Relaxed structures: MgScZr2C

In MgScZr2C, every Sc atom was replaced by Ti or Y. Each began in the structure of MgScZr2C, and the atoms and the lattice relaxed within its symmetry.

MgScZr2C (P4/mmm), relaxed in AM05 (VASP):
{"group": "P4/mmm", "cell": {"a": 4.567, "c": 4.536}, "sites": [["C", "1b", 0, 0, 0.5], ["Mg", "1c", 0.5, 0.5, 0], ["Sc", "1a", 0, 0, 0], ["Zr", "2e", 0, 0.5, 0.5]]}

MgScZr2C (P4/mmm), relaxed in SCAN (GPAW):
{"group": "P4/mmm", "cell": {"a": 4.595, "c": 4.566}, "sites": [["C", "1b", 0, 0, 0.5], ["Mg", "1c", 0.5, 0.5, 0], ["Sc", "1a", 0, 0, 0], ["Zr", "2e", 0, 0.5, 0.5]]}

MgScZr2C (P4/mmm), relaxed in MS-B86bl (VASP):
{"group": "P4/mmm", "cell": {"a": 4.612, "c": 4.607}, "sites": [["C", "1b", 0, 0, 0.5], ["Mg", "1c", 0.5, 0.5, 0], ["Sc", "1a", 0, 0, 0], ["Zr", "2e", 0, 0.5, 0.5]]}

MgScZr2C (P4/mmm), relaxed in LDA (SIESTA):
{"group": "P4/mmm", "cell": {"a": 4.538, "c": 4.484}, "sites": [["C", "1b", 0, 0, 0.5], ["Mg", "1c", 0.5, 0.5, 0], ["Sc", "1a", 0, 0, 0], ["Zr", "2e", 0, 0.5, 0.5]]}

MgTiZr2C (P4/mmm), relaxed in PBEsol (our DFT code):
{"group": "P4/mmm", "cell": {"a": 4.554, "c": 4.234}, "sites": [["C", "1b", 0, 0, 0.5], ["Mg", "1c", 0.5, 0.5, 0], ["Ti", "1a", 0, 0, 0], ["Zr", "2e", 0, 0.5, 0.5]]}

MgTiZr2C (P4/mmm), relaxed in AM05 (VASP):
{"group": "P4/mmm", "cell": {"a": 4.553, "c": 4.241}, "sites": [["C", "1b", 0, 0, 0.5], ["Mg", "1c", 0.5, 0.5, 0], ["Ti", "1a", 0, 0, 0], ["Zr", "2e", 0, 0.5, 0.5]]}

MgTiZr2C (P4/mmm), relaxed in SCAN (GPAW):
{"group": "P4/mmm", "cell": {"a": 4.583, "c": 4.263}, "sites": [["C", "1b", 0, 0, 0.5], ["Mg", "1c", 0.5, 0.5, 0], ["Ti", "1a", 0, 0, 0], ["Zr", "2e", 0, 0.5, 0.5]]}

MgTiZr2C (P4/mmm), relaxed in MS-B86bl (VASP):
{"group": "P4/mmm", "cell": {"a": 4.599, "c": 4.284}, "sites": [["C", "1b", 0, 0, 0.5], ["Mg", "1c", 0.5, 0.5, 0], ["Ti", "1a", 0, 0, 0], ["Zr", "2e", 0, 0.5, 0.5]]}

MgYZr2C (P4/mmm), relaxed in PBEsol (our DFT code):
{"group": "P4/mmm", "cell": {"a": 4.584, "c": 4.854}, "sites": [["C", "1b", 0, 0, 0.5], ["Mg", "1c", 0.5, 0.5, 0], ["Y", "1a", 0, 0, 0], ["Zr", "2e", 0, 0.5, 0.5]]}

MgYZr2C (P4/mmm), relaxed in AM05 (VASP):
{"group": "P4/mmm", "cell": {"a": 4.586, "c": 4.855}, "sites": [["C", "1b", 0, 0, 0.5], ["Mg", "1c", 0.5, 0.5, 0], ["Y", "1a", 0, 0, 0], ["Zr", "2e", 0, 0.5, 0.5]]}

MgYZr2C (P4/mmm), relaxed in SCAN (GPAW):
{"group": "P4/mmm", "cell": {"a": 4.617, "c": 4.898}, "sites": [["C", "1b", 0, 0, 0.5], ["Mg", "1c", 0.5, 0.5, 0], ["Y", "1a", 0, 0, 0], ["Zr", "2e", 0, 0.5, 0.5]]}

MgYZr2C (P4/mmm), relaxed in MS-B86bl (VASP):
{"group": "P4/mmm", "cell": {"a": 4.636, "c": 4.918}, "sites": [["C", "1b", 0, 0, 0.5], ["Mg", "1c", 0.5, 0.5, 0], ["Y", "1a", 0, 0, 0], ["Zr", "2e", 0, 0.5, 0.5]]}

MgYZr2C (P4/mmm), relaxed in LDA (SIESTA):
{"group": "P4/mmm", "cell": {"a": 4.554, "c": 4.815}, "sites": [["C", "1b", 0, 0, 0.5], ["Mg", "1c", 0.5, 0.5, 0], ["Y", "1a", 0, 0, 0], ["Zr", "2e", 0, 0.5, 0.5]]}

MgTiZr2C (P4/mmm), held on the lattice of MgScZr2C, relaxed in r2SCAN (our DFT code):
{"group": "P4/mmm", "cell": {"a": 4.607, "c": 4.573}, "sites": [["C", "1b", 0, 0, 0.5], ["Mg", "1c", 0.5, 0.5, 0], ["Ti", "1a", 0, 0, 0], ["Zr", "2e", 0, 0.5, 0.5]]}

MgTiZr2C (P4/mmm), held on the lattice of MgScZr2C, relaxed in PBEsol (our DFT code):
{"group": "P4/mmm", "cell": {"a": 4.566, "c": 4.527}, "sites": [["C", "1b", 0, 0, 0.5], ["Mg", "1c", 0.5, 0.5, 0], ["Ti", "1a", 0, 0, 0], ["Zr", "2e", 0, 0.5, 0.5]]}

MgTiZr2C (P4/mmm), held on the lattice of MgScZr2C, relaxed in AM05 (VASP):
{"group": "P4/mmm", "cell": {"a": 4.567, "c": 4.536}, "sites": [["C", "1b", 0, 0, 0.5], ["Mg", "1c", 0.5, 0.5, 0], ["Ti", "1a", 0, 0, 0], ["Zr", "2e", 0, 0.5, 0.5]]}

MgTiZr2C (P4/mmm), held on the lattice of MgScZr2C, relaxed in SCAN (GPAW):
{"group": "P4/mmm", "cell": {"a": 4.595, "c": 4.566}, "sites": [["C", "1b", 0, 0, 0.5], ["Mg", "1c", 0.5, 0.5, 0], ["Ti", "1a", 0, 0, 0], ["Zr", "2e", 0, 0.5, 0.5]]}

MgTiZr2C (P4/mmm), held on the lattice of MgScZr2C, relaxed in MS-B86bl (VASP):
{"group": "P4/mmm", "cell": {"a": 4.612, "c": 4.607}, "sites": [["C", "1b", 0, 0, 0.5], ["Mg", "1c", 0.5, 0.5, 0], ["Ti", "1a", 0, 0, 0], ["Zr", "2e", 0, 0.5, 0.5]]}
